Relaxed structures: Zn5Ir6Al

A uniaxial stress strained Zn5Ir6Al along [100]. Positive strain is tensile. Indices refer to the conventional cell of the ordered crystal (Immm). On the cubic axes of the simpler crystal in which Zn and Al aren't told apart, [100] is of the type <110>. The atoms and the rest of the lattice relaxed, so that the only stress is the imposed one.

Zn5Ir6Al (Immm), relaxed in r2SCAN+D3(BJ)-ATM:
{"group": "Immm", "cell": {"a": 4.231, "b": 5.995, "c": 12.697}, "sites": [["Al", "2d", 0, 0.5, 0], ["Ir", "4h", 0, 0.2471, 0.5], ["Ir", "8l", 0, 0.2514, 0.165], ["Zn", "2a", 0, 0, 0], ["Zn", "4i", 0, 0, 0.3318], ["Zn", "4j", 0, 0.5, 0.3331]]}

Zn5Ir6Al (Immm), -2% uniaxial strain along [100], relaxed in r2SCAN:
{"group": "Immm", "cell": {"a": 4.155, "b": 6.081, "c": 12.735}, "sites": [["Al", "2d", 0, 0.5, 0], ["Ir", "4h", 0, 0.2459, 0.5], ["Ir", "8l", 0, 0.2516, 0.165], ["Zn", "2a", 0, 0, 0], ["Zn", "4i", 0, 0, 0.3314], ["Zn", "4j", 0, 0.5, 0.3333]]}

Zn5Ir6Al (Immm), -2% uniaxial strain along [100], relaxed in PBEsol:
{"group": "Immm", "cell": {"a": 4.141, "b": 6.075, "c": 12.671}, "sites": [["Al", "2d", 0, 0.5, 0], ["Ir", "4h", 0, 0.2467, 0.5], ["Ir", "8l", 0, 0.2512, 0.1653], ["Zn", "2a", 0, 0, 0], ["Zn", "4i", 0, 0, 0.3318], ["Zn", "4j", 0, 0.5, 0.3332]]}

Zn5Ir6Al (Immm), -2% uniaxial strain along [100], relaxed in r2SCAN+D3(BJ)-ATM:
{"group": "Immm", "cell": {"a": 4.147, "b": 6.068, "c": 12.708}, "sites": [["Al", "2d", 0, 0.5, 0], ["Ir", "4h", 0, 0.246, 0.5], ["Ir", "8l", 0, 0.2515, 0.1651], ["Zn", "2a", 0, 0, 0], ["Zn", "4i", 0, 0, 0.3315], ["Zn", "4j", 0, 0.5, 0.3333]]}

Zn5Ir6Al (Immm), -2% uniaxial strain along [100], relaxed in HSE06:
{"group": "Immm", "cell": {"a": 4.159, "b": 6.071, "c": 12.766}, "sites": [["Al", "2d", 0, 0.5, 0], ["Ir", "4h", 0, 0.2441, 0.5], ["Ir", "8l", 0, 0.2526, 0.1645], ["Zn", "2a", 0, 0, 0], ["Zn", "4i", 0, 0, 0.3306], ["Zn", "4j", 0, 0.5, 0.3335]]}

Zn5Ir6Al (Immm), -1% uniaxial strain along [100], relaxed in r2SCAN:
{"group": "Immm", "cell": {"a": 4.197, "b": 6.042, "c": 12.729}, "sites": [["Al", "2d", 0, 0.5, 0], ["Ir", "4h", 0, 0.2465, 0.5], ["Ir", "8l", 0, 0.2515, 0.165], ["Zn", "2a", 0, 0, 0], ["Zn", "4i", 0, 0, 0.3316], ["Zn", "4j", 0, 0.5, 0.3332]]}

Zn5Ir6Al (Immm), -1% uniaxial strain along [100], relaxed in PBEsol:
{"group": "Immm", "cell": {"a": 4.183, "b": 6.03, "c": 12.676}, "sites": [["Al", "2d", 0, 0.5, 0], ["Ir", "4h", 0, 0.2472, 0.5], ["Ir", "8l", 0, 0.2511, 0.1653], ["Zn", "2a", 0, 0, 0], ["Zn", "4i", 0, 0, 0.3319], ["Zn", "4j", 0, 0.5, 0.3331]]}

Zn5Ir6Al (Immm), -1% uniaxial strain along [100], relaxed in r2SCAN+D3(BJ)-ATM:
{"group": "Immm", "cell": {"a": 4.189, "b": 6.03, "c": 12.703}, "sites": [["Al", "2d", 0, 0.5, 0], ["Ir", "4h", 0, 0.2466, 0.5], ["Ir", "8l", 0, 0.2515, 0.165], ["Zn", "2a", 0, 0, 0], ["Zn", "4i", 0, 0, 0.3316], ["Zn", "4j", 0, 0.5, 0.3332]]}

Zn5Ir6Al (Immm), -1% uniaxial strain along [100], relaxed in HSE06:
{"group": "Immm", "cell": {"a": 4.202, "b": 6.039, "c": 12.751}, "sites": [["Al", "2d", 0, 0.5, 0], ["Ir", "4h", 0, 0.2447, 0.5], ["Ir", "8l", 0, 0.2525, 0.1644], ["Zn", "2a", 0, 0, 0], ["Zn", "4i", 0, 0, 0.3308], ["Zn", "4j", 0, 0.5, 0.3334]]}

Zn5Ir6Al (Immm), +1% uniaxial strain along [100], relaxed in r2SCAN:
{"group": "Immm", "cell": {"a": 4.282, "b": 5.976, "c": 12.716}, "sites": [["Al", "2d", 0, 0.5, 0], ["Ir", "4h", 0, 0.2474, 0.5], ["Ir", "8l", 0, 0.2514, 0.1649], ["Zn", "2a", 0, 0, 0], ["Zn", "4i", 0, 0, 0.3319], ["Zn", "4j", 0, 0.5, 0.333]]}

Zn5Ir6Al (Immm), +1% uniaxial strain along [100], relaxed in PBEsol:
{"group": "Immm", "cell": {"a": 4.268, "b": 5.953, "c": 12.682}, "sites": [["Al", "2d", 0, 0.5, 0], ["Ir", "4h", 0, 0.2482, 0.5], ["Ir", "8l", 0, 0.251, 0.1652], ["Zn", "2a", 0, 0, 0], ["Zn", "4i", 0, 0, 0.3322], ["Zn", "4j", 0, 0.5, 0.3329]]}

Zn5Ir6Al (Immm), +1% uniaxial strain along [100], relaxed in r2SCAN+D3(BJ)-ATM:
{"group": "Immm", "cell": {"a": 4.274, "b": 5.964, "c": 12.689}, "sites": [["Al", "2d", 0, 0.5, 0], ["Ir", "4h", 0, 0.2475, 0.5], ["Ir", "8l", 0, 0.2513, 0.165], ["Zn", "2a", 0, 0, 0], ["Zn", "4i", 0, 0, 0.3319], ["Zn", "4j", 0, 0.5, 0.333]]}

Zn5Ir6Al (Immm), +1% uniaxial strain along [100], relaxed in HSE06:
{"group": "Immm", "cell": {"a": 4.287, "b": 5.985, "c": 12.722}, "sites": [["Al", "2d", 0, 0.5, 0], ["Ir", "4h", 0, 0.2457, 0.5], ["Ir", "8l", 0, 0.2524, 0.1643], ["Zn", "2a", 0, 0, 0], ["Zn", "4i", 0, 0, 0.3311], ["Zn", "4j", 0, 0.5, 0.3333]]}

Zn5Ir6Al (Immm), +2% uniaxial strain along [100], relaxed in r2SCAN:
{"group": "Immm", "cell": {"a": 4.325, "b": 5.949, "c": 12.706}, "sites": [["Al", "2d", 0, 0.5, 0], ["Ir", "4h", 0, 0.2479, 0.5], ["Ir", "8l", 0, 0.2513, 0.1649], ["Zn", "2a", 0, 0, 0], ["Zn", "4i", 0, 0, 0.332], ["Zn", "4j", 0, 0.5, 0.333]]}

Zn5Ir6Al (Immm), +2% uniaxial strain along [100], relaxed in PBEsol:
{"group": "Immm", "cell": {"a": 4.31, "b": 5.92, "c": 12.681}, "sites": [["Al", "2d", 0, 0.5, 0], ["Ir", "4h", 0, 0.2486, 0.5], ["Ir", "8l", 0, 0.2509, 0.1652], ["Zn", "2a", 0, 0, 0], ["Zn", "4i", 0, 0, 0.3323], ["Zn", "4j", 0, 0.5, 0.3329]]}

Zn5Ir6Al (Immm), +2% uniaxial strain along [100], relaxed in r2SCAN+D3(BJ)-ATM:
{"group": "Immm", "cell": {"a": 4.316, "b": 5.936, "c": 12.68}, "sites": [["Al", "2d", 0, 0.5, 0], ["Ir", "4h", 0, 0.2479, 0.5], ["Ir", "8l", 0, 0.2513, 0.165], ["Zn", "2a", 0, 0, 0], ["Zn", "4i", 0, 0, 0.3321], ["Zn", "4j", 0, 0.5, 0.333]]}

Zn5Ir6Al (Immm), +2% uniaxial strain along [100], relaxed in HSE06:
{"group": "Immm", "cell": {"a": 4.329, "b": 5.962, "c": 12.707}, "sites": [["Al", "2d", 0, 0.5, 0], ["Ir", "4h", 0, 0.2462, 0.5], ["Ir", "8l", 0, 0.2523, 0.1643], ["Zn", "2a", 0, 0, 0], ["Zn", "4i", 0, 0, 0.3312], ["Zn", "4j", 0, 0.5, 0.3331]]}

Zn5Ir6Al (Immm), +2% uniaxial strain along [100], other dimensions held, relaxed in r2SCAN:
{"group": "Immm", "cell": {"a": 4.325, "b": 6.008, "c": 12.723}, "sites": [["Al", "2d", 0, 0.5, 0], ["Ir", "4h", 0, 0.2473, 0.5], ["Ir", "8l", 0, 0.2516, 0.1649], ["Zn", "2a", 0, 0, 0], ["Zn", "4i", 0, 0, 0.3318], ["Zn", "4j", 0, 0.5, 0.3331]]}

Zn5Ir6Al (Immm), +2% uniaxial strain along [100], other dimensions held, relaxed in PBEsol:
{"group": "Immm", "cell": {"a": 4.31, "b": 5.989, "c": 12.68}, "sites": [["Al", "2d", 0, 0.5, 0], ["Ir", "4h", 0, 0.2481, 0.5], ["Ir", "8l", 0, 0.2512, 0.1651], ["Zn", "2a", 0, 0, 0], ["Zn", "4i", 0, 0, 0.3321], ["Zn", "4j", 0, 0.5, 0.333]]}

Zn5Ir6Al (Immm), +2% uniaxial strain along [100], other dimensions held, relaxed in r2SCAN+D3(BJ)-ATM:
{"group": "Immm", "cell": {"a": 4.316, "b": 5.995, "c": 12.697}, "sites": [["Al", "2d", 0, 0.5, 0], ["Ir", "4h", 0, 0.2474, 0.5], ["Ir", "8l", 0, 0.2515, 0.1649], ["Zn", "2a", 0, 0, 0], ["Zn", "4i", 0, 0, 0.3319], ["Zn", "4j", 0, 0.5, 0.3331]]}

Zn5Ir6Al (Immm), +2% uniaxial strain along [100], other dimensions held, relaxed in HSE06:
{"group": "Immm", "cell": {"a": 4.329, "b": 6.011, "c": 12.736}, "sites": [["Al", "2d", 0, 0.5, 0], ["Ir", "4h", 0, 0.2456, 0.5], ["Ir", "8l", 0, 0.2527, 0.1642], ["Zn", "2a", 0, 0, 0], ["Zn", "4i", 0, 0, 0.331], ["Zn", "4j", 0, 0.5, 0.3333]]}
